Relaxed structures: HgZnSe2

In HgZnSe2, every Se atom was replaced by O or S. Each began in the structure of HgZnSe2, and the atoms and the lattice relaxed within its symmetry.

HgZnS2 (R3m), held on the lattice of HgZnSe2, relaxed in LDA (VASP):
{"group": "R3m", "cell": {"a": 4.111, "c": 20.346}, "sites": [["Hg", "3a", 0, 0, 0.2519], ["S", "3a", 0, 0, 0.3804], ["S", "3a", 0, 0, 0.8673], ["Zn", "3a", 0, 0, 0.7504]]}
